Relaxed structures: RbKPdH2

In RbKPdH2, every Rb atom was replaced by Li, Na or Cs. Each began in the structure of RbKPdH2, and the atoms and the lattice relaxed within its symmetry.

RbKPdH2 (I4mm), relaxed in PBEsol (Quantum ESPRESSO):
{"group": "I4mm", "cell": {"a": 4.143, "c": 12.457}, "sites": [["H", "2a", 0, 0, 0.226], ["H", "2a", 0, 0, 0.4969], ["K", "2a", 0, 0, 0.7288], ["Pd", "2a", 0, 0, 0.3605], ["Rb", "2a", 0, 0, 0.9992]]}

LiKPdH2 (I4mm), relaxed in PBEsol (Quantum ESPRESSO):
{"group": "I4mm", "cell": {"a": 3.475, "c": 13.023}, "sites": [["H", "2a", 0, 0, 0.2546], ["H", "2a", 0, 0, 0.5105], ["K", "2a", 0, 0, 0.7062], ["Li", "2a", 0, 0, 0.9561], ["Pd", "2a", 0, 0, 0.3841]]}

NaKPdH2 (I4mm), relaxed in PBEsol (Quantum ESPRESSO):
{"group": "I4mm", "cell": {"a": 3.759, "c": 12.427}, "sites": [["H", "2a", 0, 0, 0.2359], ["H", "2a", 0, 0, 0.5066], ["K", "2a", 0, 0, 0.7166], ["Na", "2a", 0, 0, 0.9795], ["Pd", "2a", 0, 0, 0.3729]]}

CsKPdH2 (I4mm), relaxed in PBEsol (Quantum ESPRESSO):
{"group": "I4mm", "cell": {"a": 4.24, "c": 12.826}, "sites": [["Cs", "2a", 0, 0, 0.9999], ["H", "2a", 0, 0, 0.2293], ["H", "2a", 0, 0, 0.4921], ["K", "2a", 0, 0, 0.731], ["Pd", "2a", 0, 0, 0.3591]]}

CsKPdH2 (I4mm), held on the lattice of RbKPdH2, relaxed in r2SCAN (VASP):
{"group": "I4mm", "cell": {"a": 4.211, "c": 12.551}, "sites": [["Cs", "2a", 0, 0, 0.0016], ["H", "2a", 0, 0, 0.2278], ["H", "2a", 0, 0, 0.4959], ["K", "2a", 0, 0, 0.7268], ["Pd", "2a", 0, 0, 0.3594]]}

CsKPdH2 (I4mm), held on the lattice of RbKPdH2, relaxed in PBEsol (Quantum ESPRESSO):
{"group": "I4mm", "cell": {"a": 4.143, "c": 12.456}, "sites": [["Cs", "2a", 0, 0, 0.0005], ["H", "2a", 0, 0, 0.2275], ["H", "2a", 0, 0, 0.4972], ["K", "2a", 0, 0, 0.726], ["Pd", "2a", 0, 0, 0.3603]]}
